Pd2Pt2SiGe (P3m1)

Pd2Pt2SiGe was modelled from PdPtGe (P63mc) by making a 1 + 1 superlattice of Ge and Si (0001) planes (on the ordered crystal's own axes).

We optimised the atoms and lattice with plane-wave r2SCAN in VASP, keeping the symmetry. For comparison we relaxed it with PBEsol (VASP) and the machine-learned potential PET-OMat-S.

Computing times, on virtual CPUs of a shared Intel Xeon server
Method | k-points | One run
r2SCAN (VASP) | 12×12×6 | not given
r2SCAN (GPAW) | 12×12×6 | 6.7 min on 4 CPUs
PBEsol (VASP) | 12×12×6 | not given
OFR2 (VASP) | 12×12×6 | not given
PET-OMat-S | n/a | under 1 s on 1 CPU
One run is the wall time to compute the 6-atom cell from scratch, at fixed geometry with those k-points, plus any analysis of its bands, orbitals and charges, which differs between methods.

The density of states is a broadened average over interpolated bands, and can be 20% or more from the value at the Fermi level itself.

The crystal is trigonal (P3m1). Its primitive cell in extended XYZ format, in Å:
6
Lattice="4.0303 0 0 -2.0151 3.4903 0 0 0 6.6482" pbc="T T T"
Si 0 2.327 5.703
Ge 2.015 1.163 2.378
Pd 0 0 6.574
Pd 0 0 3.346
Pt 0 2.327 1.505
Pt 2.015 1.163 4.957

Property | Method and value
Formation energy (eV/atom) | r2SCAN gives −0.593, PBEsol gives −0.597, PET-OMat-S gives −0.565
Volume per atom (Å³) | r2SCAN gives 15.59, PBEsol gives 15.24, PET-OMat-S gives 15.79
Bulk modulus (GPa) | PET-OMat-S gives 156
Density of states within 0.4 eV of E_F (states/eV per atom) | r2SCAN gives 0.30, PBEsol gives 0.32

It has no band gap in r2SCAN, and the states at the Fermi level are mainly Pd d and Pt d.

At 0 K, PET-OMat-S finds no imaginary vibration in a supercell of 48 atoms.